Relaxed structures: PtAl

Films of PtAl with (001) faces were cut to different thicknesses. Each has the bulk's composition, and bare surfaces. The in-plane lattice was held at the bulk's, and all atoms relaxed.

The (001) surface of PtAl (P213), 4.9 Å film, relaxed in PBEsol (VASP):
8
Lattice="4.8681 0 0 0 4.8681 0 0 0 16.3667" pbc="T T F"
Al 4.102 3.172 6.624
Pt 3.218 0.802 6.69
Al 0.752 0.803 7.294
Pt 1.664 3.274 7.333
Pt 4.098 4.028 9.033
Al 3.186 1.631 9.073
Pt 0.784 1.632 9.676
Al 1.668 4.13 9.743

The (001) surface of PtAl (P213), 7.3 Å film, relaxed in PBEsol (VASP):
12
Lattice="4.8681 0 0 0 4.8681 0 0 0 18.8007" pbc="T T F"
Al 4.07 3.133 6.618
Pt 3.19 0.738 6.673
Al 0.739 0.787 7.277
Pt 1.639 3.232 7.434
Al 3.161 1.695 8.969
Pt 4.145 4.094 9.033
Pt 0.723 1.66 9.768
Al 1.707 4.129 9.832
Pt 3.229 0.798 11.366
Al 4.129 3.221 11.523
Pt 1.678 3.172 12.127
Al 0.798 0.699 12.183

The (001) surface of PtAl (P213), 9.7 Å film, relaxed in PBEsol (VASP):
16
Lattice="4.8681 0 0 0 4.8681 0 0 0 21.2347" pbc="T T F"
Al 4.088 3.122 6.614
Pt 3.203 0.738 6.669
Al 0.76 0.784 7.295
Pt 1.656 3.215 7.431
Al 3.175 1.696 8.972
Pt 4.146 4.111 9.01
Pt 0.743 1.659 9.837
Al 1.701 4.115 9.83
Pt 3.177 0.775 11.398
Al 4.135 3.187 11.405
Pt 1.712 3.191 12.225
Al 0.741 0.738 12.263
Pt 4.09 4.087 13.804
Al 3.194 1.65 13.939
Pt 0.769 1.696 14.566
Al 1.654 4.18 14.621
